Relaxed structures: HgTiNSb

In HgTiNSb, every Ti atom was replaced by Zr or Hf. Each began in the structure of HgTiNSb, and the atoms and the lattice relaxed within its symmetry.

HgZrNSb (P3m1), held on the lattice of HgTiNSb, relaxed in PBE (GPAW) (doubtful):
{"group": "P3m1", "cell": {"a": 4.321, "c": 6.005}, "sites": [["Hg", "1c", "2/3", "1/3", 0.9041], ["N", "1a", 0, 0, 0.9007], ["Sb", "1c", "2/3", "1/3", 0.3704], ["Zr", "1a", 0, 0, 0.5848]]}
